Crystal record: KNaIn2O4 (C2/m)

The starting structure is that of NaRhO2 (R-3m), with Rh replaced by In and half of the Na replaced by K in one ordered arrangement.

VASP relaxed the cell in PBEsol, with PBE PAW potentials (O, Na_pv, K_sv, In_d), a 520 eV cutoff, Gaussian smearing of 0.02 eV. That geometry also served for the hybrid HSEsol (VASP) and r2SCAN (GPAW). A copy was also relaxed with the machine-learned potential MACE-MPA-0.

Computing times, on virtual CPUs of a shared server
Method | k-points | One run
PBEsol (VASP) | 8×8×4 | not given
r2SCAN (GPAW) | 8×8×4 | 5.2 min on 8 CPUs
HSEsol (VASP) | 4×4×3 | not given
MACE-MPA-0 | n/a | under 1 s on 1 CPU
One run is the wall time to compute the 8-atom cell from scratch, at fixed geometry with those k-points, plus any analysis of its bands, orbitals and charges, which differs between methods.

Monoclinic, C2/m (No. 12), with a = 11.742 Å, b = 3.284 Å, c = 5.703 Å, β = 98.9°
O 4i (0.1471, 0, 0.392), 4i (0.3458, 0, 0.122)
Na 2d (0, 1/2, 1/2)
K 2a (0, 0, 0)
In 4i (0.2516, 0, 0.748)

K has 6 O at 2.61 to 2.62 Å; Na has 6 O at 2.53 to 2.59 Å; In has 6 O at 2.19 to 2.25 Å.

At 0 K, PBEsol finds no imaginary vibration at the zone centre.

Property | Method and value
Band gap (eV) | PBEsol gives 2.00, HSEsol gives 3.44, r2SCAN gives 2.64
Formation energy (eV/atom) | PBEsol gives −1.680, MACE-MPA-0 gives −1.725
Volume per atom (Å³) | PBEsol gives 13.58, MACE-MPA-0 gives 14.23
Mean static permittivity | PBEsol gives 11.6
Bulk modulus (GPa) | PBEsol gives 96, MACE-MPA-0 gives 85
Harmonic-mean electron mass (m_e) | PBEsol gives 0.281
Mean electronic permittivity | PBEsol gives 3.95
Shear modulus (GPa) | PBEsol gives 53, MACE-MPA-0 gives 46
Debye temperature from elasticity (K) | PBEsol gives 434, MACE-MPA-0 gives 406

In PBEsol the gap is indirect; the valence edge is mainly O p.